Computed properties of PtLiZn (I4mm)

PtLiZn was derived from PtAuZn (I4mm) by replacing Au by Li.

Structure relaxed by r2SCAN in our DFT code. Relaxed separately: the hybrid HSE06 (our DFT code).

Computing times, on virtual CPUs of a shared AMD EPYC server
Method | k-points | One run
r2SCAN (our DFT code) | 13×13×13 | 34 s on 1 CPU
r2SCAN-L (VASP) | 13×13×13 | not given
SCAN (VASP) | 13×13×13 | not given
HISS (our DFT code) | 11×11×11 | 47 s on 4 CPUs
HSE06 (our DFT code) | 11×11×11 | 43 s on 4 CPUs
RPA@r2SCAN (VASP) | n/a | not given
One run is the wall time to compute the 3-atom cell from scratch, at fixed geometry with those k-points, plus any analysis of its bands, orbitals and charges, which differs between methods. The RPA's time for a cell covers about twenty starts of its program, on the primitive cell and several k-meshes, which count as one run.

The cell's proportions changed by 37% as it relaxed. A machine-learned potential finds that this structure, once disturbed, distorts and gains at least 72 meV per atom. The plasma energy is the unscreened one, from the bands' slopes on the Fermi surface, which was sampled on a fine grid of its own, and not on the k-mesh. It is not the plasmon's energy, which is shifted by transitions between bands. Among metals that have been measured, Drude fits to optical data mostly come within 10% of such values for simple and noble metals. They are up to about 40% lower for transition metals and their compounds, and lower still for strongly correlated ones. The mean over directions is a root mean square, and can be far from the value in any one direction: here the values in the basal plane and along c differ by a factor of up to 1.5. Spin-orbit coupling can matter with Pt: in tests on metals with 5d elements, it lowered the plasma energy by 5% typically and 17% at most. The product ρλ of resistivity and mean free path follows from the Fermi surface alone, which was sampled on a fine grid of its own, and not on the k-mesh. It assumes one mean free path λ for all electrons, and gives neither ρ nor λ by itself. The smaller it is, the less resistivity a thin film's or wire's surfaces add. As a guide to real films it is rough: among metals that have been measured, fits to resistivity against thickness match it for some, and are larger for most, at times tenfold. The mean over directions is a harmonic one. Spin-orbit coupling can matter with Pt: in tests on W and Pt, it raised ρλ by 10 to 25%. HSE06 tends to make a metal's bands too wide and its moments too large, so a GGA is often nearer to measurement.

data_PtLiZn
_symmetry_space_group_name_H-M 'I4mm'
_symmetry_Int_Tables_number 107
_cell_length_a 3.077
_cell_length_b 3.077
_cell_length_c 8.436
_cell_angle_alpha 90
_cell_angle_beta 90
_cell_angle_gamma 90
loop_
_atom_site_label
_atom_site_fract_x
_atom_site_fract_y
_atom_site_fract_z
Zn1 0 0 0.3465
Pt1 0 0 0.0165
Li1 0 0 0.6772

Property | r2SCAN | HSE06
Formation energy (eV/atom) | −0.516 | −0.564
Volume per atom (Å³) | 13.31 | 13.40
Drude plasma energy (mean over directions), in eV | 5.92 | n/a
Resistivity times mean free path, ρλ (mean over directions), in 10⁻¹⁶ Ω m² | 11.4 | n/a

It has no band gap in r2SCAN. It has none in HISS or HSE06 either.

At 0 K, PBEsol in our DFT code finds it unstable against strain. The RPA's numerical error is about 5 meV per atom in a crystal with a clear gap and 15 in one without, or at times three times that, so it doesn't resolve smaller differences. In RPA@r2SCAN (VASP), at the r2SCAN geometry, this crystal's formation energy from the elements is −0.488 eV/atom.